Relaxed structures: CdAl2SeTe3

A uniaxial stress strained CdAl2SeTe3 along [010]. Positive strain is tensile. Indices refer to the conventional cell of the ordered crystal (P1). On the tetragonal axes of the simpler crystal in which Se and Te aren't told apart, [010] is of the type <100>. The atoms and the rest of the lattice relaxed, so that the only stress is the imposed one.

CdAl2SeTe3 (P1), -1.5% uniaxial strain along [010], relaxed in r2SCAN:
7
Lattice="-0.124 0.0105 6.1456 6.085 -0.0009 0.0017 -3.0061 5.828 -2.968" pbc="T T T"
Te -1.372 4.219 -1.303
Cd -0.003 0.01 0.01
Al 0.087 5.795 0.217
Te 4.425 1.621 1.637
Se 1.414 4.314 1.589
Al 0.044 3.004 3.089
Te 1.646 1.611 4.64

CdAl2SeTe3 (P1), -1.5% uniaxial strain along [010], relaxed in PBEsol:
7
Lattice="-0.122 0.0048 6.0509 5.9843 0.0028 0.0016 -2.9529 5.7861 -2.9275" pbc="T T T"
Te -1.394 4.163 -1.257
Cd 5.977 0.01 0.008
Al 0.093 5.756 0.211
Se 1.45 4.248 1.526
Te 4.315 1.641 1.562
Al 0.047 2.977 3.038
Te 1.648 1.625 4.623

CdAl2SeTe3 (P1), +1.5% uniaxial strain along [010], relaxed in r2SCAN:
7
Lattice="-0.1271 0.0016 6.1134 6.2704 -0.0057 0.0025 -3.1025 5.7543 -2.9615" pbc="T T T"
Te -1.395 4.167 -1.308
Al 0.081 5.731 0.211
Te 4.584 1.585 1.628
Se 1.423 4.255 1.575
Al 0.043 2.953 3.071
Cd 3.045 5.739 3.157
Te 1.678 1.592 4.618

CdAl2SeTe3 (P1), +1.5% uniaxial strain along [010], relaxed in PBEsol:
7
Lattice="-0.129 -0.0038 6.0195 6.1666 -0.003 -0.0017 -3.0467 5.7117 -2.9189" pbc="T T T"
Te -1.417 4.108 -1.264
Al 0.084 5.69 0.206
Te 4.469 1.604 1.55
Se 1.457 4.187 1.512
Al 0.044 2.926 3.021
Cd 2.99 5.696 3.099
Te 1.677 1.605 4.601

CdAl2SeTe3 (P1), +3% uniaxial strain along [010], relaxed in r2SCAN:
7
Lattice="-0.1293 -0.002 6.1021 6.363 -0.0087 0.0023 -3.1509 5.7171 -2.9595" pbc="T T T"
Te -1.406 4.141 -1.312
Al 0.077 5.699 0.209
Te 4.664 1.566 1.625
Se 1.425 4.227 1.57
Al 0.042 2.928 3.065
Cd 3.091 5.685 3.144
Te 1.693 1.581 4.609

CdAl2SeTe3 (P1), +3% uniaxial strain along [010], relaxed in PBEsol:
7
Lattice="-0.133 -0.0073 6.0081 6.2577 -0.0065 -0.0038 -3.0939 5.6751 -2.9157" pbc="T T T"
Te -1.428 4.082 -1.268
Al 0.079 5.658 0.204
Te 4.547 1.585 1.545
Se 1.458 4.158 1.508
Al 0.042 2.901 3.015
Cd 3.033 5.644 3.086
Te 1.691 1.594 4.592

CdAl2SeTe3 (P1), +3% uniaxial strain along [010], other dimensions held, relaxed in r2SCAN:
7
Lattice="-0.1293 0.0055 6.128 6.363 -0.0032 0.0023 -3.1457 5.7912 -2.9646" pbc="T T T"
Te -1.394 4.205 -1.317
Al 0.083 5.776 0.213
Te 4.674 1.585 1.644
Se 1.42 4.304 1.597
Al 0.042 2.975 3.081
Cd 3.096 5.777 3.168
Te 1.688 1.594 4.614

CdAl2SeTe3 (P1), +3% uniaxial strain along [010], other dimensions held, relaxed in PBEsol:
7
Lattice="-0.1291 0.0002 6.0338 6.2577 0.0001 0.0002 -3.0897 5.7486 -2.9229" pbc="T T T"
Te -1.416 4.147 -1.274
Al 0.086 5.735 0.207
Se 1.454 4.237 1.535
Te 4.56 1.605 1.567
Al 0.044 2.948 3.031
Cd 3.043 5.733 3.11
Te 1.688 1.608 4.598
